Relaxed structures: YNi4GaAl2

In YNi4GaAl2, every Ga atom was replaced by In or Sn. Each began in the structure of YNi4GaAl2, and the atoms and the lattice relaxed within its symmetry.

YNi4GaAl2 (R-3m), relaxed in PBEsol (our DFT code):
{"group": "R-3m", "cell": {"a": 4.016, "c": 24.249}, "sites": [["Al", "6c", 0, 0, 0.2408], ["Ga", "3b", 0, 0, 0.5], ["Ni", "6c", 0, 0, 0.1329], ["Ni", "6c", 0, 0, 0.4046], ["Y", "3a", 0, 0, 0]]}

YNi4GaAl2 (R-3m), relaxed in vdW-DF2 (VASP):
{"group": "R-3m", "cell": {"a": 4.134, "c": 25.166}, "sites": [["Al", "6c", 0, 0, 0.2416], ["Ga", "3b", 0, 0, 0.5], ["Ni", "6c", 0, 0, 0.1326], ["Ni", "6c", 0, 0, 0.4039], ["Y", "3a", 0, 0, 0]]}

YNi4GaAl2 (R-3m), relaxed in HSE06 (our DFT code):
{"group": "R-3m", "cell": {"a": 4.023, "c": 24.591}, "sites": [["Al", "6c", 0, 0, 0.2399], ["Ga", "3b", 0, 0, 0.5], ["Ni", "6c", 0, 0, 0.1337], ["Ni", "6c", 0, 0, 0.4061], ["Y", "3a", 0, 0, 0]]}

YNi4GaAl2 (R-3m), relaxed in LDA (SIESTA):
{"group": "R-3m", "cell": {"a": 3.974, "c": 23.834}, "sites": [["Al", "6c", 0, 0, 0.2409], ["Ga", "3b", 0, 0, 0.5], ["Ni", "6c", 0, 0, 0.1323], ["Ni", "6c", 0, 0, 0.4038], ["Y", "3a", 0, 0, 0]]}

YNi4InAl2 (R-3m), relaxed in PBEsol (our DFT code):
{"group": "R-3m", "cell": {"a": 4.072, "c": 25.526}, "sites": [["Al", "6c", 0, 0, 0.2473], ["In", "3b", 0, 0, 0.5], ["Ni", "6c", 0, 0, 0.1129], ["Ni", "6c", 0, 0, 0.4016], ["Y", "3a", 0, 0, 0]]}

YNi4InAl2 (R-3m), relaxed in vdW-DF2 (VASP):
{"group": "R-3m", "cell": {"a": 4.185, "c": 27.391}, "sites": [["Al", "6c", 0, 0, 0.2518], ["In", "3b", 0, 0, 0.5], ["Ni", "6c", 0, 0, 0.1066], ["Ni", "6c", 0, 0, 0.4014], ["Y", "3a", 0, 0, 0]]}

YNi4SnAl2 (R-3m), relaxed in PBEsol (our DFT code):
{"group": "R-3m", "cell": {"a": 4.064, "c": 25.546}, "sites": [["Al", "6c", 0, 0, 0.2491], ["Ni", "6c", 0, 0, 0.1164], ["Ni", "6c", 0, 0, 0.4023], ["Sn", "3b", 0, 0, 0.5], ["Y", "3a", 0, 0, 0]]}

YNi4SnAl2 (R-3m), relaxed in vdW-DF2 (VASP):
{"group": "R-3m", "cell": {"a": 4.169, "c": 27.478}, "sites": [["Al", "6c", 0, 0, 0.2534], ["Ni", "6c", 0, 0, 0.1093], ["Ni", "6c", 0, 0, 0.4016], ["Sn", "3b", 0, 0, 0.5], ["Y", "3a", 0, 0, 0]]}

YNi4SnAl2 (R-3m), relaxed in HSE06 (our DFT code):
{"group": "R-3m", "cell": {"a": 4.076, "c": 25.664}, "sites": [["Al", "6c", 0, 0, 0.2474], ["Ni", "6c", 0, 0, 0.1193], ["Ni", "6c", 0, 0, 0.4031], ["Sn", "3b", 0, 0, 0.5], ["Y", "3a", 0, 0, 0]]}

YNi4SnAl2 (R-3m), relaxed in LDA (SIESTA):
{"group": "R-3m", "cell": {"a": 4.012, "c": 25.386}, "sites": [["Al", "6c", 0, 0, 0.2498], ["Ni", "6c", 0, 0, 0.1142], ["Ni", "6c", 0, 0, 0.4018], ["Sn", "3b", 0, 0, 0.5], ["Y", "3a", 0, 0, 0]]}

YNi4SnAl2 (R-3m), held on the lattice of YNi4GaAl2, relaxed in r2SCAN (our DFT code):
{"group": "R-3m", "cell": {"a": 4.02, "c": 24.56}, "sites": [["Al", "6c", 0, 0, 0.2477], ["Ni", "6c", 0, 0, 0.1207], ["Ni", "6c", 0, 0, 0.4003], ["Sn", "3b", 0, 0, 0.5], ["Y", "3a", 0, 0, 0]]}

YNi4SnAl2 (R-3m), held on the lattice of YNi4GaAl2, relaxed in PBEsol (our DFT code):
{"group": "R-3m", "cell": {"a": 4.016, "c": 24.251}, "sites": [["Al", "6c", 0, 0, 0.2486], ["Ni", "6c", 0, 0, 0.1202], ["Ni", "6c", 0, 0, 0.399], ["Sn", "3b", 0, 0, 0.5], ["Y", "3a", 0, 0, 0]]}

YNi4SnAl2 (R-3m), held on the lattice of YNi4GaAl2, relaxed in vdW-DF2 (VASP):
{"group": "R-3m", "cell": {"a": 4.134, "c": 25.165}, "sites": [["Al", "6c", 0, 0, 0.2516], ["Ni", "6c", 0, 0, 0.1154], ["Ni", "6c", 0, 0, 0.3981], ["Sn", "3b", 0, 0, 0.5], ["Y", "3a", 0, 0, 0]]}
